Crystal record: LiGe3P3 (Pmc21)

LiGe3P3 was derived from NaGe3P3 (Pmc21) by replacing Na by Li.

Method
Structure relaxed by LDA in the program VASP. Also run on that structure: the hybrid HSE06@PBE (GPAW) and r2SCAN+D3(BJ) (GPAW). Relaxed separately: the machine-learned potential SevenNet-l3i5.

Computing times, on virtual CPUs of a shared server
Method | k-points | One run
LDA (VASP) | 7×3×3 | not given
r2SCAN+D3(BJ) (GPAW) | 7×3×3 | 6.8 min on 4 CPUs
HSE06@PBE (GPAW) | 4×2×2 | 3.2 min on 2 CPUs
SevenNet-l3i5 | n/a | under 1 s on 1 CPU
One run is the wall time to compute the 14-atom cell from scratch, at fixed geometry with those k-points, plus any analysis of its bands, orbitals and charges, which differs between methods.

The formation energy's elemental references include orthorhombic P.

Structure
Orthorhombic, Pmc21 (No. 26), with a = 3.579 Å, b = 7.656 Å, c = 9.832 Å
Li 2a (0, 0.358, 0.493)
P 2a (0, 0.263, 0.232), 2b (1/2, 0.074, 0.503), 2b (1/2, 0.593, 0.414)
Ge 2a (0, 0.684, 0.269), 2a (0, 0.000, 0.855), 2b (1/2, 0.208, 0.089)

Li has 2 Ge at 2.73 to 3.06 and 5 P at 2.65 to 2.82 Å.

Properties
Property | Method and value
Band gap (eV) | LDA gives 0.63, HSE06@PBE gives 1.30, r2SCAN+D3(BJ) gives 0.97
Formation energy (eV/atom) | LDA gives −0.188, SevenNet-l3i5 gives −0.199
Volume per atom (Å³) | LDA gives 19.25, SevenNet-l3i5 gives 20.83
Bulk modulus (GPa) | SevenNet-l3i5 gives 31
Harmonic-mean electron mass (m_e) | LDA gives 0.385
Harmonic-mean hole mass (m_e) | LDA gives 0.36

In LDA the gap is indirect; the valence edge is mainly P p and Ge p; the conduction edge is mainly Ge s and P p.

Stability
At 0 K, SevenNet-l3i5 finds no imaginary vibration in a supercell of 28 atoms.